Cubic PbNi3Sn4O12 from first principles

The starting structure is that of PbCu3Sn4O12 (Im-3), with Cu replaced by Ni.

VASP relaxed the atoms and the lattice in PBE+U, with PBE PAW potentials (O, Ni_pv, Sn_d, Pb_d), a 520 eV cutoff, Gaussian smearing of 0.05 eV, U = 6.2 eV on Ni d and 4×4×4 k-points along the computed cell's own vectors. r2SCAN was run once at that geometry, with no U, from the same starting spins. The spins are collinear and spin–orbit coupling is left out, so no moment has an orbital part. An atom's moment is the part within a sphere round it, so the atoms' moments needn't add up to the cell's. In a test, such moments on V to Ni lay typically 0.2 to 0.4 μB from measured ordered moments. In a test, a search of spin orders like the one below ended with antiparallel spins for three in four known antiferromagnets, and with parallel ones for seven in eight ferromagnets.

Computing times, on virtual CPUs of a shared Intel Xeon server
Method | k-points | Work | Runs | Total CPU time
PBE+U (VASP) | 4×4×4 | 1 cell of 20 atoms, relaxed | 3 | 2.5 h
r2SCAN (VASP) | 4×4×4 | 1 cell of 20 atoms, fixed geometry | 1 | 23 min
A total includes any relaxation, mostly from another method's geometry, and further runs for band edges, spin states, other properties or references, whose cells and meshes can differ.

The PBE+U formation energy is against the pure elements, each relaxed by the same method but with no U on Ni. It includes the fitted corrections of Wang et al. (2021) that the Materials Project uses: −0.687 eV for each O and −2.541 eV for each Ni. In a test on known compounds, such values lay typically 0.05 eV per atom from measured enthalpies, and over 0.18 in one case of ten. It doesn't show whether the crystal is stable against other compounds.

Net spin moment of the 20-atom cell: PBE+U gives 6.00 μB, r2SCAN gives 6.00 μB
Formation energy: PBE+U gives −1.700 eV/atom
Volume: PBE+U gives 12.01 Å³ per atom

In PBE+U the state given has parallel spins, and a gap at the computed k-points. Its spins started with sizes of 3 μB on Ni. The crystal was first relaxed from a start with parallel spins, and one other pattern of signs was then tried at that geometry. The first state is the one given. The other had antiparallel spins that don't cancel, with a net moment of 2.00 μB for this cell, and lay 1 meV per atom of Ni above it. So small a difference leaves the true order open. The relaxation kept the symmetry of the atoms and their starting spins. Any distortions of under 0.02 Å were then averaged out.

The crystal is cubic, Im-3 (No. 204), with a = 7.832 Å. These and the sites are of the conventional cell, and the computed one has 20 atoms.

Element | Site | Position | Spin moment in PBE+U (μB) | Spin moment in r2SCAN (μB)
O | 24g | 0, 0.1789, 0.3118 | 0.04 | 0.06
Ni | 6b | 0, 0, 1/2 | 1.79 | 1.68
Sn | 8c | 1/4, 1/4, 1/4 | 0.00 | 0.00
Pb | 2a | 0, 0, 0 | 0.00 | 0.00